Relaxed structures: InAu2Sb

In InAu2Sb, every Au atom was replaced by Cu or Ag. Each began in the structure of InAu2Sb, and the atoms and the lattice relaxed within its symmetry.

InCu2Sb (P4/mmm), unstable to distortion according to a learned potential, relaxed in r2SCAN (VASP):
{"group": "P4/mmm", "cell": {"a": 3.809, "c": 5.401}, "sites": [["Cu", "1a", 0, 0, 0], ["Cu", "1d", 0.5, 0.5, 0.5], ["In", "1b", 0, 0, 0.5], ["Sb", "1c", 0.5, 0.5, 0]]}

InCu2Sb (P4/mmm), unstable to distortion according to a learned potential, relaxed in PBEsol (VASP):
{"group": "P4/mmm", "cell": {"a": 3.778, "c": 5.353}, "sites": [["Cu", "1a", 0, 0, 0], ["Cu", "1d", 0.5, 0.5, 0.5], ["In", "1b", 0, 0, 0.5], ["Sb", "1c", 0.5, 0.5, 0]]}

InCu2Sb (P4/mmm), unstable to distortion according to a learned potential, relaxed in LDA (SIESTA):
{"group": "P4/mmm", "cell": {"a": 3.75, "c": 5.306}, "sites": [["Cu", "1a", 0, 0, 0], ["Cu", "1d", 0.5, 0.5, 0.5], ["In", "1b", 0, 0, 0.5], ["Sb", "1c", 0.5, 0.5, 0]]}

InAg2Sb (P4/mmm), unstable to distortion according to a learned potential, relaxed in r2SCAN (VASP):
{"group": "P4/mmm", "cell": {"a": 4.045, "c": 5.804}, "sites": [["Ag", "1a", 0, 0, 0], ["Ag", "1d", 0.5, 0.5, 0.5], ["In", "1b", 0, 0, 0.5], ["Sb", "1c", 0.5, 0.5, 0]]}

InAg2Sb (P4/mmm), unstable to distortion according to a learned potential, relaxed in PBEsol (VASP):
{"group": "P4/mmm", "cell": {"a": 4.002, "c": 5.712}, "sites": [["Ag", "1a", 0, 0, 0], ["Ag", "1d", 0.5, 0.5, 0.5], ["In", "1b", 0, 0, 0.5], ["Sb", "1c", 0.5, 0.5, 0]]}

InAg2Sb (P4/mmm), unstable to distortion according to a learned potential, relaxed in LDA (SIESTA):
{"group": "P4/mmm", "cell": {"a": 3.966, "c": 5.639}, "sites": [["Ag", "1a", 0, 0, 0], ["Ag", "1d", 0.5, 0.5, 0.5], ["In", "1b", 0, 0, 0.5], ["Sb", "1c", 0.5, 0.5, 0]]}
